Crystal record: HfTaTi (P3m1)

HfTaTi was derived from HfTaNb (P3m1) by replacing Nb by Ti.

VASP relaxed the cell in PBEsol, with PBE PAW potentials (Ti_sv, Hf_pv, Ta_pv), a 500 eV cutoff, Gaussian smearing of 0.1 eV. That geometry also served for the hybrid HSE06 (VASP). A copy was also relaxed with the machine-learned potential MACE-MPA-0 and r2SCAN (GPAW).

Computing times, on virtual CPUs of a shared Intel Xeon server
Method | k-points | One run
PBEsol (VASP) | 10×10×13 | not given
r2SCAN (GPAW) | 10×10×13 | 1.9 min on 6 CPUs
HSE06 (VASP) | 8×8×10 | not given
RPA@r2SCAN (VASP) | n/a | not given
MACE-MPA-0 | n/a | under 1 s on 1 CPU
One run is the wall time to compute the 3-atom cell from scratch, at fixed geometry with those k-points, plus any analysis of its bands, orbitals and charges, which differs between methods. HSE06 (VASP) takes its exact exchange from every second k-point along each axis. The RPA's time for a cell covers about twenty starts of its program, on the primitive cell and several k-meshes, which count as one run.

The Fermi velocity is from interpolated bands, which at times puts it 10 to 20% too low. HSE06 tends to make a metal's bands too wide and its moments too large, so a GGA is often nearer to measurement. The density of states is a broadened average over interpolated bands, and can be 20% or more from the value at the Fermi level itself. A review of the runs doubts the density of states, mean Fermi velocity, formation energy and volume per atom from r2SCAN (GPAW), as this method may have relaxed the cell to another structure than the given one.

{"space_group": "P3m1 (No. 156)", "abc_angstrom": [4.679, 4.679, 2.94], "angles": [90, 90, 120], "sites": [["Ti", "1c", 0.6667, 0.3333, 0.5811], ["Hf", "1a", 0, 0, 0.0169], ["Ta", "1b", 0.3333, 0.6667, 0.4532]]}

Property | PBEsol | HSE06 | MACE-MPA-0 | r2SCAN
Formation energy (eV/atom) | 0.083 | n/a | 0.075 | 0.082
Volume per atom (Å³) | 18.58 | n/a | 19.06 | 19.32
Bulk modulus (GPa) | n/a | n/a | 132 | n/a
Density of states at E_F (states/eV per atom) | 1.29 | 0.71 | n/a | 1.11
Mean Fermi velocity (10⁵ m/s) | 2.3 | 3.9 | n/a | 3.0

It has no band gap in PBEsol, and the states at the Fermi level are mainly Ti d, Ta d and Hf d. It has none in HSE06 either.

At 0 K, MACE-MPA-0 finds no imaginary vibration in a supercell of 48 atoms. In PBEsol it is unstable against its elements. The RPA's numerical error is about 5 meV per atom in a crystal with a clear gap and 15 in one without, or at times three times that, so it doesn't resolve smaller differences. In RPA@r2SCAN (VASP), at the PBEsol geometry and so with some strain energy, this crystal's formation energy from the elements is 0.100 eV/atom.